Computed properties of Th2CrSnN2As2 (P-4m2)

Th2CrSnN2As2 was built from ThFeNAs (P4/nmm) by replacing 50% of the Fe by Sn in an ordered pattern, then replacing Fe by Cr.

Method
The geometry is from r2SCAN (VASP, 520 eV cutoff) under symmetry constraints. Single-point runs followed with the hybrid HSE06 (VASP). Values from PBEsol (VASP) follow a separate relaxation.

Computing times, on virtual CPUs of a shared AMD EPYC server
Method | k-points | One run
r2SCAN (VASP) | 9×9×4 | 17 min on 16 CPUs
PBEsol (VASP) | 9×9×4 | 3.1 min on 4 CPUs
HSE06 (VASP) | 8×8×4 | 83 min on 16 CPUs
One run is the wall time to compute the 8-atom cell from scratch, at fixed geometry with those k-points, plus any analysis of its bands, orbitals and charges, which differs between methods. HSE06 (VASP) takes its exact exchange from every second k-point along each axis.

A machine-learned potential finds that this structure, once disturbed, distorts and gains at least 47 meV per atom. r2SCAN tends to overstate a metal's moments. Optical values are for the mean permittivity over polarisations, from direct transitions, broadened by 0.1 eV or more, and lack excitons, local fields and phonons. They have a k-mesh of their own (14×14×6), which can leave them a few per cent off. Free electrons have Gaussian fillings of 0.2 eV here, and an assumed damping of 0.1 eV. In tests on known metals, the reflectance of orange or red light was typically 5 points off, but up to 30 in coloured ones such as copper and gold. Where d or f shells are partly filled, semilocal DFT can put their empty levels several eV too low, or make an insulator a metal, and the spectrum is then far off. In tests on known crystals, the index and extinction at 193 nm were typically 0.1 off, and at times 0.6. HSE06 tends to make a metal's bands too wide and its moments too large, so a GGA is often nearer to measurement. The density of states is a broadened average over interpolated bands, and can be 20% or more from the value at the Fermi level itself. The spins were started parallel, and another order may lie lower.

Structure
{"space_group": "P-4m2 (No. 115)", "abc_angstrom": [4.118, 4.118, 9.549], "angles": [90, 90, 90], "sites": [["N", "1d", 0, 0, 0.5], ["N", "1c", 0.5, 0.5, 0.5], ["Sn", "1a", 0, 0, 0], ["Cr", "1b", 0.5, 0.5, 0], ["As", "2g", 0.5, 0, 0.1952], ["Th", "2g", 0, 0.5, 0.3803]]}

Properties
Property | r2SCAN | HSE06 | PBEsol
Formation energy (eV/atom) | −1.116 | n/a | −0.944
Spin moment per atom (μB) | 0.47 | 0.49 | 0.38
Volume per atom (Å³) | 20.25 | n/a | 19.09
Reflectance at 589 nm (%) | 38.6 | n/a | 42.6
Refractive index at 589 nm | 4.02 | n/a | 3.92
Extinction coefficient at 193 nm | 2.23 | n/a | 2.32
Density of states at E_F (states/eV per atom) | 0.37 | 0.23 | 0.51

It has no band gap in r2SCAN, and the states at the Fermi level are mainly Cr d and As p. It has none in HSE06 either.